Relaxed structures: CaSn2Se3

In CaSn2Se3, one Ca atom in 5 was replaced by Sc, Cu or Sb. All runs used one cell of 30 atoms, in which the atoms and the lattice relaxed.

CaSn2Se3 (C2/m), relaxed in PBEsol:
{"group": "C2/m", "cell": {"a": 7.255, "b": 12.67, "c": 4.203, "beta": 125.14}, "sites": [["Ca", "2a", 0, 0, 0], ["Se", "2d", 0, 0.5, 0.5], ["Se", "4h", 0, 0.1629, 0.5], ["Sn", "4g", 0, 0.3342, 0]]}

CaSn2Se3 (started in C2/m), relaxed in HSE06:
{"group": "Immm", "cell": {"a": 4.251, "b": 5.998, "c": 12.801}, "sites": [["Ca", "2a", 0, 0, 0], ["Se", "2d", 0, 0.5, 0], ["Se", "4j", 0, 0.5, 0.3367], ["Sn", "4i", 0, 0, 0.3343]]}

Sc substituting for Ca in CaSn2Se3 (C2/m), 1 in 5, relaxed in PBEsol:
{"group": "C2/m", "cell": {"a": 13.806, "b": 12.644, "c": 10.281, "beta": 119.33}, "sites": [["Ca", "4i", 0.1019, 0.5, 0.4022], ["Ca", "4i", 0.1987, 0, 0.8013], ["Sc", "2a", 0, 0, 0], ["Se", "2c", 0, 0, 0.5], ["Se", "4h", 0, 0.3365, 0.5], ["Se", "4i", 0.099, 0.5, 0.8982], ["Se", "4i", 0.1933, 0, 0.2829], ["Se", "8j", 0.0922, 0.1526, 0.9065], ["Se", "8j", 0.201, 0.338, 0.3008], ["Sn", "4g", 0, 0.3334, 0], ["Sn", "8j", 0.1004, 0.1664, 0.401], ["Sn", "8j", 0.2011, 0.3356, 0.8022]]}

Sc substituting for Ca in CaSn2Se3 (C2/m), 1 in 5, relaxed in r2SCAN:
{"group": "C2/m", "cell": {"a": 13.978, "b": 12.797, "c": 10.407, "beta": 119.36}, "sites": [["Ca", "4i", 0.1005, 0.5, 0.3999], ["Ca", "4i", 0.1983, 0, 0.8004], ["Sc", "2a", 0, 0, 0], ["Se", "2c", 0, 0, 0.5], ["Se", "4h", 0, 0.337, 0.5], ["Se", "4i", 0.1007, 0.5, 0.8993], ["Se", "4i", 0.1946, 0, 0.2837], ["Se", "8j", 0.0915, 0.1511, 0.9074], ["Se", "8j", 0.2008, 0.3385, 0.3018], ["Sn", "4g", 0, 0.33, 0], ["Sn", "8j", 0.1007, 0.1681, 0.4041], ["Sn", "8j", 0.2033, 0.3398, 0.8036]]}

Sc substituting for Ca in CaSn2Se3 (C2/m), 1 in 5, relaxed in HSE06:
{"group": "C2/m", "cell": {"a": 14.013, "b": 12.777, "c": 10.404, "beta": 119.56}, "sites": [["Ca", "4i", 0.1005, 0.5, 0.4001], ["Ca", "4i", 0.1985, 0, 0.8003], ["Sc", "2a", 0, 0, 0], ["Se", "2c", 0, 0, 0.5], ["Se", "4h", 0, 0.3368, 0.5], ["Se", "4i", 0.1008, 0.5, 0.8996], ["Se", "4i", 0.194, 0, 0.2825], ["Se", "8j", 0.0913, 0.1513, 0.9077], ["Se", "8j", 0.2007, 0.3376, 0.3018], ["Sn", "4g", 0, 0.3306, 0], ["Sn", "8j", 0.1007, 0.1675, 0.4034], ["Sn", "8j", 0.203, 0.3394, 0.8035]]}

Cu substituting for Ca in CaSn2Se3 (C2/m), 1 in 5, relaxed in PBEsol (doubtful: the result may have an error that comes from the set-up or the analysis):
30
Lattice="-6.1826 2.9721 6.2874 -6.243 2.88 -6.3037 -8.3338 -5.9565 -0.0833" pbc="T T T"
Se -10.418 -0.08 -6.318
Se -7.946 2.886 -4.608
Sn -12.545 -0.091 -4.277
Se -12.397 -3.033 -4.161
Sn -8.322 -0.045 -4.206
Sn -10.419 -3.021 -2.153
Sn -6.232 2.9 -2.195
Se -14.561 -0.029 -2.099
Se -10.33 -0.007 -2.089
Se -6.235 0.01 -2.055
Sn -10.335 2.942 -2.084
Se -12.471 -3.012 -0.076
Ca -12.449 -0.056 -0.062
Ca -16.689 -0.045 -0.072
Se -12.363 2.901 -0.078
Ca -4.107 -0.01 0.007
Ca -8.302 0.05 0.026
Se -8.292 2.983 0.032
Se -8.334 -2.838 0.061
Sn -10.367 -3.072 1.947
Se -14.534 -0.031 1.985
Sn -14.509 -3.001 2.078
Se -10.423 -0.005 2.067
Se -6.191 0.001 2.08
Sn -10.348 2.935 2.077
Sn -12.523 -0.089 4.218
Sn -8.297 -0.012 4.182
Se -8.284 2.985 4.201
Se -12.86 -2.95 4.522
Cu -6.586 2.435 5.934

Cu substituting for Ca in CaSn2Se3 (C2/m), 1 in 5, relaxed in r2SCAN (doubtful: the result may have an error that comes from the set-up or the analysis):
30
Lattice="-6.2488 3.0358 6.4023 -6.2993 2.8864 -6.3824 -8.4478 -6.0961 -0.1035" pbc="T T T"
Se -10.535 -0.154 -6.397
Se -7.974 2.912 -4.742
Sn -12.703 -0.162 -4.309
Se -12.531 -3.089 -4.199
Sn -8.466 -0.184 -4.229
Sn -6.301 2.856 -2.292
Sn -10.59 -3.21 -2.214
Se -14.703 0.003 -2.083
Se -10.414 0.023 -2.068
Se -6.306 0.072 -2.075
Sn -10.482 2.873 -2.041
Se -12.589 -3.126 -0.087
Ca -16.879 -0.098 -0.059
Se -12.491 2.923 -0.081
Ca -12.578 -0.096 -0.036
Ca -4.161 -0.029 -0.002
Se -8.397 -2.84 0.099
Ca -8.37 0.077 0.054
Se -8.394 3.023 0.093
Sn -10.469 -3.308 1.866
Se -14.699 -0.015 2.027
Se -10.521 0.049 2.103
Se -6.243 0.055 2.125
Sn -10.463 2.889 2.09
Sn -6.248 2.934 2.236
Sn -8.456 -0.09 4.249
Sn -12.73 -0.199 4.327
Se -8.386 3.069 4.267
Se -13.023 -2.95 4.612
Cu -6.617 2.522 6.01

Cu substituting for Ca in CaSn2Se3 (C2/m), 1 in 5, relaxed in HSE06 (doubtful: the result may have an error that comes from the set-up or the analysis):
30
Lattice="-6.2649 3.0302 6.3819 -6.328 2.9169 -6.3912 -8.4251 -6.0089 -0.0955" pbc="T T T"
Se -10.548 -0.08 -6.401
Se -8.073 2.925 -4.643
Sn -12.723 -0.063 -4.35
Sn -8.451 -0.075 -4.257
Se -12.538 -3.037 -4.196
Sn -6.32 2.891 -2.27
Sn -10.587 -3.098 -2.21
Se -14.722 0.078 -2.114
Se -10.43 0.087 -2.11
Se -6.32 0.1 -2.092
Sn -10.52 2.928 -2.065
Se -12.587 -3.034 -0.06
Ca -16.891 -0.018 -0.076
Ca -12.594 -0.033 -0.056
Se -12.539 2.964 -0.097
Ca -4.164 -0.003 0.002
Ca -8.396 0.079 0.033
Se -8.403 -2.841 0.084
Se -8.424 3.031 0.055
Sn -10.463 -3.148 1.908
Se -14.708 0.001 2.026
Se -6.265 0.024 2.115
Se -10.54 0.051 2.106
Sn -10.482 2.946 2.073
Sn -6.272 2.988 2.215
Se -8.419 3.095 4.233
Sn -12.701 -0.114 4.281
Sn -8.414 -0.041 4.251
Se -12.955 -2.879 4.519
Cu -6.637 2.556 6.007

Sb substituting for Ca in CaSn2Se3 (C2/m), 1 in 5, relaxed in PBEsol:
{"group": "C2/m", "cell": {"a": 13.937, "b": 12.668, "c": 10.279, "beta": 119.34}, "sites": [["Ca", "4i", 0.0985, 0.5, 0.3977], ["Ca", "4i", 0.2, 0, 0.8], ["Sb", "2a", 0, 0, 0], ["Se", "2c", 0, 0, 0.5], ["Se", "4h", 0, 0.3369, 0.5], ["Se", "4i", 0.0999, 0.5, 0.8997], ["Se", "4i", 0.1999, 0, 0.2924], ["Se", "8j", 0.0986, 0.1601, 0.9026], ["Se", "8j", 0.1999, 0.3376, 0.3002], ["Sn", "4g", 0, 0.3353, 0], ["Sn", "8j", 0.1013, 0.1656, 0.4019], ["Sn", "8j", 0.1972, 0.3318, 0.7991]]}

Sb substituting for Ca in CaSn2Se3 (C2/m), 1 in 5, relaxed in r2SCAN:
{"group": "C2/m", "cell": {"a": 14.098, "b": 12.821, "c": 10.38, "beta": 119.35}, "sites": [["Ca", "4i", 0.0987, 0.5, 0.3981], ["Ca", "4i", 0.1999, 0, 0.8001], ["Sb", "2a", 0, 0, 0], ["Se", "2c", 0, 0, 0.5], ["Se", "4h", 0, 0.3373, 0.5], ["Se", "4i", 0.0997, 0.5, 0.8997], ["Se", "4i", 0.1995, 0, 0.2919], ["Se", "8j", 0.0991, 0.16, 0.903], ["Se", "8j", 0.2001, 0.3382, 0.3008], ["Sn", "4g", 0, 0.3351, 0], ["Sn", "8j", 0.1015, 0.1656, 0.4023], ["Sn", "8j", 0.1975, 0.3325, 0.7996]]}

Sb substituting for Ca in CaSn2Se3 (C2/m), 1 in 5, relaxed in HSE06:
{"group": "C2/m", "cell": {"a": 14.215, "b": 12.814, "c": 10.287, "beta": 119.53}, "sites": [["Ca", "4i", 0.0996, 0.5, 0.4023], ["Ca", "4i", 0.2008, 0, 0.8001], ["Sb", "2a", 0, 0, 0], ["Se", "2c", 0, 0, 0.5], ["Se", "4h", 0, 0.3352, 0.5], ["Se", "4i", 0.0986, 0.5, 0.8994], ["Se", "4i", 0.1945, 0, 0.2883], ["Se", "8j", 0.1023, 0.1632, 0.903], ["Se", "8j", 0.1998, 0.3379, 0.3016], ["Sn", "4g", 0, 0.3382, 0], ["Sn", "8j", 0.1003, 0.1644, 0.3984], ["Sn", "8j", 0.1985, 0.3296, 0.8014]]}
